Relaxed structures: Mg2B

In Mg2B, every Mg atom was replaced by Al, Ag or Cd. Each began in the structure of Mg2B, and the atoms and the lattice relaxed within its symmetry.

Mg2B (P-3m1), relaxed in LDA (GPAW):
{"group": "P-3m1", "cell": {"a": 3.106, "c": 10.879}, "sites": [["B", "2d", "1/3", "2/3", 0.0013], ["Mg", "2c", 0, 0, 0.1483], ["Mg", "2d", "1/3", "2/3", 0.3838]]}

Mg2B (P-3m1), relaxed in r2SCAN+SOC (our DFT code):
{"group": "P-3m1", "cell": {"a": 3.146, "c": 11.071}, "sites": [["B", "2d", "1/3", "2/3", 0.0016], ["Mg", "2c", 0, 0, 0.1479], ["Mg", "2d", "1/3", "2/3", 0.3837]]}

Mg2B (P-3m1), relaxed in SCAN+rVV10 (VASP):
{"group": "P-3m1", "cell": {"a": 3.135, "c": 11.049}, "sites": [["B", "2d", "1/3", "2/3", 0.0009], ["Mg", "2c", 0, 0, 0.1485], ["Mg", "2d", "1/3", "2/3", 0.3839]]}

Al2B (P-3m1), relaxed in r2SCAN (our DFT code):
{"group": "P-3m1", "cell": {"a": 2.941, "c": 10.062}, "sites": [["Al", "2c", 0, 0, 0.1661], ["Al", "2d", "1/3", "2/3", 0.3881], ["B", "2d", "1/3", "2/3", 0.9957]]}

Al2B (P-3m1), relaxed in LDA (GPAW):
{"group": "P-3m1", "cell": {"a": 2.934, "c": 9.979}, "sites": [["Al", "2c", 0, 0, 0.1653], ["Al", "2d", "1/3", "2/3", 0.388], ["B", "2d", "1/3", "2/3", 0.9953]]}

Al2B (P-3m1), relaxed in r2SCAN+SOC (our DFT code):
{"group": "P-3m1", "cell": {"a": 2.94, "c": 10.069}, "sites": [["Al", "2c", 0, 0, 0.166], ["Al", "2d", "1/3", "2/3", 0.3881], ["B", "2d", "1/3", "2/3", 0.9957]]}

Al2B (P-3m1), relaxed in SCAN+rVV10 (VASP):
{"group": "P-3m1", "cell": {"a": 2.947, "c": 10.056}, "sites": [["Al", "2c", 0, 0, 0.1672], ["Al", "2d", "1/3", "2/3", 0.3889], ["B", "2d", "1/3", "2/3", 0.9979]]}

Al2B (P-3m1), relaxed in HSE06 (our DFT code):
{"group": "P-3m1", "cell": {"a": 2.97, "c": 9.939}, "sites": [["Al", "2c", 0, 0, 0.1668], ["Al", "2d", "1/3", "2/3", 0.3894], ["B", "2d", "1/3", "2/3", 0.9947]]}

Ag2B (P-3m1), relaxed in PBEsol (our DFT code):
{"group": "P-3m1", "cell": {"a": 2.949, "c": 10.837}, "sites": [["Ag", "2c", 0, 0, 0.1828], ["Ag", "2d", "1/3", "2/3", 0.3943], ["B", "2d", "1/3", "2/3", 0.9999]]}

Ag2B (P-3m1), relaxed in LDA (GPAW):
{"group": "P-3m1", "cell": {"a": 2.919, "c": 10.681}, "sites": [["Ag", "2c", 0, 0, 0.1839], ["Ag", "2d", "1/3", "2/3", 0.3948], ["B", "2d", "1/3", "2/3", 0.9999]]}

Ag2B (P-3m1), relaxed in r2SCAN+SOC (our DFT code):
{"group": "P-3m1", "cell": {"a": 2.965, "c": 11.075}, "sites": [["Ag", "2c", 0, 0, 0.1851], ["Ag", "2d", "1/3", "2/3", 0.3947], ["B", "2d", "1/3", "2/3", 0.9999]]}

Ag2B (P-3m1), relaxed in SCAN+rVV10 (VASP):
{"group": "P-3m1", "cell": {"a": 2.947, "c": 10.971}, "sites": [["Ag", "2c", 0, 0, 0.1854], ["Ag", "2d", "1/3", "2/3", 0.395], ["B", "2d", "1/3", "2/3", 0.9999]]}

Ag2B (P-3m1), relaxed in HSE06 (our DFT code):
{"group": "P-3m1", "cell": {"a": 2.978, "c": 11.154}, "sites": [["Ag", "2c", 0, 0, 0.1808], ["Ag", "2d", "1/3", "2/3", 0.3926], ["B", "2d", "1/3", "2/3", 0.9999]]}

Cd2B (P-3m1), relaxed in PBEsol (our DFT code) (doubtful: two programs disagree under PBEsol):
{"group": "P-3m1", "cell": {"a": 3.153, "c": 10.981}, "sites": [["B", "2d", "1/3", "2/3", 0.0006], ["Cd", "2c", 0, 0, 0.1751], ["Cd", "2d", "1/3", "2/3", 0.3916]]}

Cd2B (P-3m1), relaxed in LDA (GPAW):
{"group": "P-3m1", "cell": {"a": 3.119, "c": 10.737}, "sites": [["B", "2d", "1/3", "2/3", 0.0007], ["Cd", "2c", 0, 0, 0.1765], ["Cd", "2d", "1/3", "2/3", 0.392]]}

Cd2B (P-3m1), relaxed in r2SCAN+SOC (our DFT code):
{"group": "P-3m1", "cell": {"a": 3.174, "c": 11.133}, "sites": [["B", "2d", "1/3", "2/3", 0.0007], ["Cd", "2c", 0, 0, 0.1759], ["Cd", "2d", "1/3", "2/3", 0.3918]]}

Cd2B (P-3m1), relaxed in SCAN+rVV10 (VASP):
{"group": "P-3m1", "cell": {"a": 3.147, "c": 11.064}, "sites": [["B", "2d", "1/3", "2/3", 0.0007], ["Cd", "2c", 0, 0, 0.1777], ["Cd", "2d", "1/3", "2/3", 0.3919]]}

Cd2B (P-3m1), relaxed in HSE06 (our DFT code):
{"group": "P-3m1", "cell": {"a": 3.197, "c": 11.072}, "sites": [["B", "2d", "1/3", "2/3", 0.0008], ["Cd", "2c", 0, 0, 0.1723], ["Cd", "2d", "1/3", "2/3", 0.3909]]}

Cd2B (P-3m1), held on the lattice of Mg2B, relaxed in r2SCAN (our DFT code):
{"group": "P-3m1", "cell": {"a": 3.146, "c": 11.072}, "sites": [["B", "2d", "1/3", "2/3", 0.0008], ["Cd", "2c", 0, 0, 0.1764], ["Cd", "2d", "1/3", "2/3", 0.3919]]}

Cd2B (P-3m1), held on the lattice of Mg2B, relaxed in LDA (GPAW):
{"group": "P-3m1", "cell": {"a": 3.107, "c": 10.879}, "sites": [["B", "2d", "1/3", "2/3", 0.0007], ["Cd", "2c", 0, 0, 0.1764], ["Cd", "2d", "1/3", "2/3", 0.392]]}

Cd2B (P-3m1), held on the lattice of Mg2B, relaxed in r2SCAN+SOC (our DFT code):
{"group": "P-3m1", "cell": {"a": 3.146, "c": 11.071}, "sites": [["B", "2d", "1/3", "2/3", 0.0008], ["Cd", "2c", 0, 0, 0.1764], ["Cd", "2d", "1/3", "2/3", 0.392]]}

Cd2B (P-3m1), held on the lattice of Mg2B, relaxed in SCAN+rVV10 (VASP):
{"group": "P-3m1", "cell": {"a": 3.135, "c": 11.048}, "sites": [["B", "2d", "1/3", "2/3", 0.0007], ["Cd", "2c", 0, 0, 0.1779], ["Cd", "2d", "1/3", "2/3", 0.3917]]}

Cd2B (P-3m1), held on the lattice of Mg2B, relaxed in HSE06 (our DFT code):
{"group": "P-3m1", "cell": {"a": 3.149, "c": 11.053}, "sites": [["B", "2d", "1/3", "2/3", 0.0009], ["Cd", "2c", 0, 0, 0.1731], ["Cd", "2d", "1/3", "2/3", 0.3911]]}
